Computed properties of ZrSnGe2Si4O16 (Cm)

ZrSnGe2Si4O16 was derived from SnGeSi2O8 (Pm; itself made from SiO2 by substitution) by replacing 50% of the Sn by Zr in an ordered pattern.

r2SCAN: meta-GGA DFT (VASP), gave the structure
HSE06@PBE: hybrid DFT (GPAW), at the r2SCAN geometry
PBEsol: plane-wave DFT (VASP), relaxed for itself

Computing times, on virtual CPUs of a shared Intel Xeon server
Method | k-points | One run
r2SCAN (VASP) | 5×5×5 | not given
r2SCAN (GPAW) | 5×5×5 | 37 min on 8 CPUs
PBEsol (VASP) | 5×5×5 | not given
MS2 (VASP) | 5×5×5 | not given
HSE06@PBE (GPAW) | 3×3×3 | 23 min on 8 CPUs
One run is the wall time to compute the 24-atom cell from scratch, at fixed geometry with those k-points, plus any analysis of its bands, orbitals and charges, which differs between methods.

Property | Method and value
Band gap (eV) | r2SCAN gives 3.34, HSE06@PBE gives 4.55, PBEsol gives 2.56
Formation energy (eV/atom) | r2SCAN gives −2.501, PBEsol gives −2.402
Volume per atom (Å³) | r2SCAN gives 9.30, PBEsol gives 9.35
Harmonic-mean electron mass (m_e) | r2SCAN gives 0.489, PBEsol gives 0.432

In r2SCAN the gap is direct in this ordered cell; the valence edge is mainly O p.

At 0 K, the machine-learned potential MACE-MPA-0 finds no imaginary vibration at the zone centre. Its r2SCAN energy of mixing from SnGeSi2O8 and ZrGeSi2O8 in the Pm structure is +4 meV/atom.

Monoclinic, Cm (No. 8), with a = 8.751 Å, b = 5.716 Å, c = 9.935 Å, β = 116.1°
O 2a (0.182, 0, 0.682), 2a (0.682, 0, 0.680), 4b (0.355, 0.250, 0.904), 2a (0.081, 0, 0.860), 2a (0.582, 0, 0.858), 4b (0.428, 0.249, 0.621), 2a (0.920, 0, 0.135), 2a (0.419, 0, 0.133), 4b (0.086, 0.253, 0.392), 2a (0.818, 0, 0.328), 2a (0.314, 0, 0.323), 4b (0.131, 0.251, 0.084)
Si 4b (0.136, 0.249, 0.769), 2a (0.996, 0, 0.994), 2a (0.497, 0, 0.993)
Ge 4b (0.364, 0.249, 0.229)
Zr 2a (0.252, 0, 0.505)
Sn 2a (0.757, 0, 0.509)